Relaxed structures: GaAl3O6

In GaAl3O6, one O atom in 18 (site 1 of 6) was replaced by N, F or P. All runs used one cell of 30 atoms, in which the atoms and the lattice relaxed.

N substituting for O (site 1 of 6) in GaAl3O6 (Cm), 1 in 18, spin-polarized, relaxed in PBEsol:
30
Lattice="-1.3526 2.9626 5.5276 -4.6425 1.4826 -5.566 -5.9953 -4.4455 -0.0369" pbc="T T T"
O -5.1 0.006 -4.154
Ga -9.154 -1.47 -3.856
O -7.257 -1.476 -3.139
O -9.306 -0.003 -2.445
O -3.307 1.484 -2.326
Al -7.47 -2.962 -1.779
Al -7.447 0.002 -1.79
O -5.592 0.004 -1.454
O -5.606 2.946 -1.479
Al -10.683 -0.003 -1.302
Al -4.668 -1.478 -1.174
Al -4.662 1.481 -1.16
O -7.76 -1.466 -0.643
O -1.745 -0.004 -0.608
O -7.765 1.47 -0.641
O -4.177 -1.46 0.519
N -10.218 -0.007 0.487
O -4.186 1.464 0.54
Al -7.367 -1.483 1.078
Al -1.383 0 1.119
Al -7.361 1.483 1.083
O -6.452 -2.966 1.366
O -6.451 -0.003 1.372
Ga -4.529 -0.001 1.714
Ga -4.521 2.954 1.735
O -8.609 -1.486 2.39
O -2.632 -0.002 2.425
O -4.668 1.481 3.159
Al -2.821 1.477 3.783
O -6.957 0.012 4.049

F substituting for O (site 1 of 6) in GaAl3O6 (Cm), 1 in 18, relaxed in PBEsol:
30
Lattice="-1.3849 2.9773 5.5819 -4.6385 1.49 -5.5927 -6.0203 -4.4631 -0.0108" pbc="T T T"
O -5.13 0.013 -4.184
Ga -9.237 -1.432 -3.755
O -7.286 -1.499 -3.141
O -9.332 0.03 -2.407
O -3.326 1.494 -2.335
Al -7.481 -2.969 -1.765
Al -7.448 0.01 -1.766
O -5.608 2.971 -1.453
O -5.587 0.004 -1.441
Al -10.745 0.011 -1.338
Al -4.68 -1.487 -1.132
Al -4.676 1.493 -1.12
O -7.762 -1.472 -0.64
O -1.742 -0.004 -0.621
O -7.744 1.48 -0.621
F -10.071 0.003 0.286
O -4.199 -1.496 0.566
O -4.222 1.511 0.593
Al -7.445 -1.487 1.102
Al -1.427 0.002 1.125
Al -7.42 1.487 1.122
O -6.516 -2.977 1.389
O -6.505 -0.009 1.419
Ga -4.561 0 1.74
Ga -4.626 2.911 1.901
O -8.673 -1.473 2.449
O -2.654 0.003 2.463
O -4.709 1.455 3.252
Al -2.841 1.474 3.842
O -7.002 0.016 4.144

P substituting for O (site 1 of 6) in GaAl3O6 (Cm), 1 in 18, spin-polarized, relaxed in PBEsol:
30
Lattice="-1.4074 2.9596 5.6783 -4.5989 1.538 -5.6905 -5.9646 -4.4419 0.0303" pbc="T T T"
O -5.078 0.064 -4.229
Ga -9.213 -1.344 -3.929
O -7.175 -1.383 -3.128
O -9.287 0.042 -2.571
O -3.304 1.482 -2.297
Al -7.374 0.018 -1.831
Al -7.429 -2.961 -1.735
O -5.606 2.947 -1.483
O -5.535 0.061 -1.438
Al -4.682 -1.46 -1.146
Al -4.625 1.532 -1.075
O -7.625 -1.471 -0.664
O -1.735 -0.012 -0.571
O -7.716 1.501 -0.623
O -4.178 -1.408 0.538
P -9.65 0.008 0.47
O -4.206 1.541 0.659
Al -7.544 -1.393 1.133
Al -1.422 0.021 1.177
Al -7.411 1.502 1.167
O -6.548 -2.877 1.471
O -6.477 0.019 1.462
Ga -4.548 0.013 1.77
Ga -4.638 2.938 2.04
O -2.666 -0.005 2.518
O -8.595 -1.53 2.679
O -4.728 1.459 3.323
Al -2.859 1.468 3.934
Al -6.13 -1.498 4.163
O -6.985 0.022 4.177
